Relaxed structures: UOS

In UOS, every U atom was replaced by Zr or W. Each began in the structure of UOS, and the atoms and the lattice relaxed within its symmetry.

UOS (P4/nmm), spin-polarized, relaxed in PBEsol+U (VASP):
{"group": "P4/nmm", "origin": 2, "cell": {"a": 3.84, "c": 6.718}, "sites": [["O", "2a", 0.25, 0.75, 0], ["S", "2c", 0.25, 0.25, 0.3655], ["U", "2c", 0.25, 0.25, 0.7976]]}

ZrOS (P4/nmm), relaxed in PBEsol+U (VASP):
{"group": "P4/nmm", "origin": 2, "cell": {"a": 3.569, "c": 6.328}, "sites": [["O", "2a", 0.25, 0.75, 0], ["S", "2c", 0.25, 0.25, 0.3736], ["Zr", "2c", 0.25, 0.25, 0.8031]]}

WOS (P4/nmm), unstable to distortion according to a learned potential, relaxed in PBEsol (our DFT code):
{"group": "P4/nmm", "origin": 2, "cell": {"a": 3.187, "c": 8.202}, "sites": [["O", "2a", 0.25, 0.75, 0], ["S", "2c", 0.25, 0.25, 0.312], ["W", "2c", 0.25, 0.25, 0.8364]]}

WOS (P4/nmm), unstable to distortion according to a learned potential, relaxed in PBEsol+U (VASP):
{"group": "P4/nmm", "origin": 2, "cell": {"a": 3.185, "c": 8.166}, "sites": [["O", "2a", 0.25, 0.75, 0], ["S", "2c", 0.25, 0.25, 0.3133], ["W", "2c", 0.25, 0.25, 0.8353]]}

WOS (P4/nmm), unstable to distortion according to a learned potential, relaxed in r2SCAN (VASP):
{"group": "P4/nmm", "origin": 2, "cell": {"a": 3.228, "c": 8.29}, "sites": [["O", "2a", 0.25, 0.75, 0], ["S", "2c", 0.25, 0.25, 0.307], ["W", "2c", 0.25, 0.25, 0.8392]]}

ZrOS (P4/nmm), held on the lattice of UOS, relaxed in PBEsol (our DFT code):
{"group": "P4/nmm", "origin": 2, "cell": {"a": 3.74, "c": 6.619}, "sites": [["O", "2a", 0.25, 0.75, 0], ["S", "2c", 0.25, 0.25, 0.3687], ["Zr", "2c", 0.25, 0.25, 0.8116]]}

ZrOS (P4/nmm), held on the lattice of UOS, relaxed in PBEsol+U (VASP):
{"group": "P4/nmm", "origin": 2, "cell": {"a": 3.84, "c": 6.718}, "sites": [["O", "2a", 0.25, 0.75, 0], ["S", "2c", 0.25, 0.25, 0.3653], ["Zr", "2c", 0.25, 0.25, 0.8164]]}

ZrOS (P4/nmm), held on the lattice of UOS, relaxed in r2SCAN (VASP):
{"group": "P4/nmm", "origin": 2, "cell": {"a": 3.836, "c": 6.756}, "sites": [["O", "2a", 0.25, 0.75, 0], ["S", "2c", 0.25, 0.25, 0.3619], ["Zr", "2c", 0.25, 0.25, 0.8165]]}
